Relaxed structures: C17H15NO4

In C17H15NO4, every O atom was replaced by S, Se or Te. Each began in the structure of C17H15NO4, and the atoms and the lattice relaxed within its symmetry.

C17H15NO4 (P1), relaxed in r2SCAN+D3(BJ):
37
Lattice="0.1381 -6.1362 -0.0191 7.547 0.0201 0.015 2.7841 -0.3171 7.3973" pbc="T T T"
C 0.207 -5.492 0.104
C 0.763 -4.24 0.381
C 3.258 -3.985 0.376
H 3.31 -5.045 0.645
H 6.12 -0.797 0.655
C 6.702 -5.974 0.864
C 7.774 -3.456 1.439
H 3.872 -2.477 1.386
O 3.267 -3.223 1.554
H 8.18 -2.479 1.655
C 6.218 -5.201 1.911
C 6.735 -3.946 2.208
O 4.354 -0.547 2.327
N 5.143 -5.726 2.728
H 6.314 -3.374 3.023
H 1.651 -0.941 3.153
H 2.552 -4.737 3.387
O 4.933 -5.198 3.814
C 8.728 -0.278 3.904
C 1.768 -5.124 4.022
H 4.206 -3.01 4.476
H 7.345 -1.776 4.599
C 7.698 -0.759 4.705
C 8.757 -4.292 5.008
H 4.247 -1.24 4.987
H 9.121 -3.285 5.167
C 4.337 -2.282 5.269
C 7.267 -6.08 5.653
C 7.729 -4.773 5.83
H 4.781 -4.715 6.068
H 6.353 -0.352 6.305
C 4.59 -2.656 6.519
H 3.365 -6.386 6.667
C 7.239 -3.903 6.911
C 4.722 -4.084 6.956
O 7.769 -2.831 7.166
H 4.713 -1.91 7.3
